Ba4BiSb (Cmmm)

Ba4BiSb was derived from Ba4BiSb (I4mm; itself made from Ba2Bi by substitution) by rearranging the Sb and Bi atoms into a pattern of space group Cmmm.

How was it computed?
We optimised the atoms and lattice with plane-wave PBE in VASP, keeping the symmetry. For comparison we relaxed it with the machine-learned potential MACE-MPA-0.

Computing times, on virtual CPUs of a shared server
Method | k-points | One run
PBE (VASP) | 5×5×5 | 2.5 min on 8 CPUs
MACE-MPA-0 | n/a | under 1 s on 1 CPU
One run is the wall time to compute the 12-atom cell from scratch, at fixed geometry with those k-points, plus any analysis of its bands, orbitals and charges, which differs between methods.

The density of states is a broadened average over interpolated bands, and can be 20% or more from the value at the Fermi level itself. The k-mesh alone can make changes of about 3% in the density of states, so its trend here is hardly resolved.

What does the calculation predict?
Method | Formation energy (eV/atom) | Volume per atom (Å³) | Bulk modulus (GPa) | Density of states within 0.4 eV of E_F (states/eV per atom)
PBE | −0.816 | 45.48 | n/a | 0.61
MACE-MPA-0 | −0.812 | 44.62 | 22 | n/a

It has no band gap in PBE, and the states at the Fermi level are mainly Ba d.

What is known of its stability?
At 0 K, MACE-MPA-0 finds no imaginary vibration in a supercell of 48 atoms.

Where are the atoms?
The crystal is orthorhombic, Cmmm (No. 65), with a = 7.549 Å, b = 19.156 Å, c = 7.549 Å. Its sites are Sb 4i (0, 0.1331, 0); Bi 4j (0, 0.3654, 1/2); Ba 8o (0.249, 0, 0.247), 4j (0, 0.1785, 1/2), 4i (0, 0.3187, 0).